Relaxed structures: W2Mo2SeTe7

In W2Mo2SeTe7, every W atom was replaced by V or Nb. Each began in the structure of W2Mo2SeTe7, and the atoms and the lattice relaxed within its symmetry.

W2Mo2SeTe7 (P3m1), relaxed in rev-vdW-DF2 (VASP):
{"group": "P3m1", "cell": {"a": 3.506, "c": 27.92}, "sites": [["Mo", "1b", "1/3", "2/3", 0.1203], ["Mo", "1c", "2/3", "1/3", 0.8816], ["Se", "1b", "1/3", "2/3", 0.9387], ["Te", "1b", "1/3", "2/3", 0.3079], ["Te", "1b", "1/3", "2/3", 0.4393], ["Te", "1b", "1/3", "2/3", 0.8157], ["Te", "1c", "2/3", "1/3", 0.0549], ["Te", "1c", "2/3", "1/3", 0.1856], ["Te", "1c", "2/3", "1/3", 0.5617], ["Te", "1c", "2/3", "1/3", 0.6931], ["W", "1b", "1/3", "2/3", 0.6275], ["W", "1c", "2/3", "1/3", 0.3736]]}

V2Mo2SeTe7 (P3m1), spin-polarized, relaxed in rev-vdW-DF2 (VASP):
{"group": "P3m1", "cell": {"a": 3.525, "c": 27.39}, "sites": [["Mo", "1b", "1/3", "2/3", 0.1216], ["Mo", "1c", "2/3", "1/3", 0.8812], ["Se", "1b", "1/3", "2/3", 0.9389], ["Te", "1b", "1/3", "2/3", 0.3103], ["Te", "1b", "1/3", "2/3", 0.4388], ["Te", "1b", "1/3", "2/3", 0.8141], ["Te", "1c", "2/3", "1/3", 0.0552], ["Te", "1c", "2/3", "1/3", 0.188], ["Te", "1c", "2/3", "1/3", 0.5616], ["Te", "1c", "2/3", "1/3", 0.6901], ["V", "1b", "1/3", "2/3", 0.6257], ["V", "1c", "2/3", "1/3", 0.3746]]}

V2Mo2SeTe7 (P3m1), held on the lattice of W2Mo2SeTe7, spin-polarized, relaxed in rev-vdW-DF2 (VASP):
{"group": "P3m1", "cell": {"a": 3.506, "c": 27.925}, "sites": [["Mo", "1b", "1/3", "2/3", 0.121], ["Mo", "1c", "2/3", "1/3", 0.8813], ["Se", "1b", "1/3", "2/3", 0.9382], ["Te", "1b", "1/3", "2/3", 0.3111], ["Te", "1b", "1/3", "2/3", 0.438], ["Te", "1b", "1/3", "2/3", 0.8152], ["Te", "1c", "2/3", "1/3", 0.0556], ["Te", "1c", "2/3", "1/3", 0.1865], ["Te", "1c", "2/3", "1/3", 0.5627], ["Te", "1c", "2/3", "1/3", 0.6896], ["V", "1b", "1/3", "2/3", 0.6261], ["V", "1c", "2/3", "1/3", 0.3746]]}
